Relaxed structures: Sn4GeC3

The amount of Ga in Sn4GeC3 was varied, by putting it in place of one Sn atom in cells of 32, 16 and 8 atoms. In each cell the atoms and the lattice relaxed.

Sn4GeC3 (P-43m), relaxed in PBE (Quantum ESPRESSO):
{"group": "P-43m", "cell": {"a": 5.382}, "sites": [["C", "3c", 0, 0.5, 0.5], ["Ge", "1a", 0, 0, 0], ["Sn", "4e", 0.2684, 0.2684, 0.2684]]}

Ga substituting for Sn in Sn4GeC3 (P-43m), 6.25% Ga, relaxed in PBE (Quantum ESPRESSO):
{"group": "R3m", "cell": {"a": 15.131, "c": 9.289}, "sites": [["C", "9b", 0.0798, 0.1595, 0.9207], ["C", "9b", 0.1658, 0.0829, 0.5836], ["C", "18c", 0.0838, 0.4163, 0.9172], ["Ga", "3a", 0, 0, 0.9742], ["Ge", "3a", 0, 0, 0.229], ["Ge", "9b", 0.0012, 0.5006, 0.2504], ["Sn", "9b", 0.0765, 0.1531, 0.6774], ["Sn", "9b", 0.1667, 0.3334, 0.3142], ["Sn", "9b", 0.1754, 0.0877, 0.339], ["Sn", "18c", 0.0128, 0.2541, 0.0064]]}

Ga substituting for Sn in Sn4GeC3 (P-43m), 12.5% Ga, relaxed in PBE (Quantum ESPRESSO):
{"group": "R3m", "cell": {"a": 7.524, "c": 18.499}, "sites": [["C", "9b", 0.0008, 0.5004, 0.8742], ["C", "9b", 0.1719, 0.3437, 0.7065], ["Ga", "3a", 0, 0, 0.0145], ["Ge", "3a", 0, 0, 0.3741], ["Ge", "3a", 0, 0, 0.8854], ["Sn", "3a", 0, 0, 0.5087], ["Sn", "9b", 0.1767, 0.3534, 0.8288], ["Sn", "9b", 0.1802, 0.3605, 0.3296]]}

Ga substituting for Sn in Sn4GeC3 (P-43m), 25% Ga, relaxed in PBE (Quantum ESPRESSO):
{"group": "R3m", "cell": {"a": 7.409, "c": 9.229}, "sites": [["C", "9b", 0.1718, 0.3435, 0.5886], ["Ga", "3a", 0, 0, 0.9703], ["Ge", "3a", 0, 0, 0.2278], ["Sn", "9b", 0.1778, 0.3556, 0.3453]]}
